Relaxed structures: Ti2NbMn3

In Ti2NbMn3, one Ti atom in 8 was replaced by V or Ta. All runs used one cell of 24 atoms, in which the atoms and the lattice relaxed.

V substituting for Ti in Ti2NbMn3 (P4/mmm), 1 in 8, spin-polarized, relaxed in r2SCAN (doubtful):
{"group": "I4mm", "cell": {"a": 6.05, "c": 18.158}, "sites": [["Mn", "8c", 0.2443, 0.2443, 0.7516], ["Mn", "8c", 0.2481, 0.2481, 0.9148], ["Mn", "8c", 0.2499, 0.2499, 0.0835], ["Nb", "2a", 0, 0, 0.5006], ["Nb", "2a", 0, 0, 0.9999], ["Nb", "4b", 0, 0.5, 0.0002], ["Ti", "2a", 0, 0, 0.1642], ["Ti", "2a", 0, 0, 0.3369], ["Ti", "2a", 0, 0, 0.6628], ["Ti", "4b", 0, 0.5, 0.1631], ["Ti", "4b", 0, 0.5, 0.3369], ["V", "2a", 0, 0, 0.8359]]}

V substituting for Ti in Ti2NbMn3 (P4/mmm), 1 in 8, spin-polarized, relaxed in PBEsol:
{"group": "I4mm", "cell": {"a": 5.934, "c": 17.73}, "sites": [["Mn", "8c", 0.2463, 0.2463, 0.7514], ["Mn", "8c", 0.2475, 0.2475, 0.9141], ["Mn", "8c", 0.2498, 0.2498, 0.0847], ["Nb", "2a", 0, 0, 0.5], ["Nb", "2a", 0, 0, 0.9992], ["Nb", "4b", 0, 0.5, 0.4999], ["Ti", "2a", 0, 0, 0.1685], ["Ti", "2a", 0, 0, 0.3317], ["Ti", "2a", 0, 0, 0.6688], ["Ti", "4b", 0, 0.5, 0.1684], ["Ti", "4b", 0, 0.5, 0.3317], ["V", "2a", 0, 0, 0.8311]]}

Ta substituting for Ti in Ti2NbMn3 (P4/mmm), 1 in 8, spin-polarized, relaxed in r2SCAN (doubtful):
{"group": "I4mm", "cell": {"a": 6.062, "c": 18.269}, "sites": [["Mn", "8c", 0.2484, 0.2484, 0.2497], ["Mn", "8c", 0.2498, 0.2498, 0.5837], ["Mn", "8c", 0.2499, 0.2499, 0.9164], ["Nb", "2a", 0, 0, 0.0012], ["Nb", "2a", 0, 0, 0.5004], ["Nb", "4b", 0, 0.5, 0.0003], ["Ta", "2a", 0, 0, 0.8366], ["Ti", "2a", 0, 0, 0.1627], ["Ti", "2a", 0, 0, 0.3377], ["Ti", "2a", 0, 0, 0.6623], ["Ti", "4b", 0, 0.5, 0.1623], ["Ti", "4b", 0, 0.5, 0.3374]]}

Ta substituting for Ti in Ti2NbMn3 (P4/mmm), 1 in 8, spin-polarized, relaxed in PBEsol:
{"group": "I4mm", "cell": {"a": 5.963, "c": 17.838}, "sites": [["Mn", "8c", 0.2493, 0.2493, 0.2496], ["Mn", "8c", 0.2495, 0.2495, 0.4158], ["Mn", "8c", 0.2499, 0.2499, 0.5845], ["Nb", "2a", 0, 0, 0.0013], ["Nb", "2a", 0, 0, 0.5], ["Nb", "4b", 0, 0.5, 0.0004], ["Ta", "2a", 0, 0, 0.8314], ["Ti", "2a", 0, 0, 0.1684], ["Ti", "2a", 0, 0, 0.3317], ["Ti", "2a", 0, 0, 0.667], ["Ti", "4b", 0, 0.5, 0.1681], ["Ti", "4b", 0, 0.5, 0.3317]]}
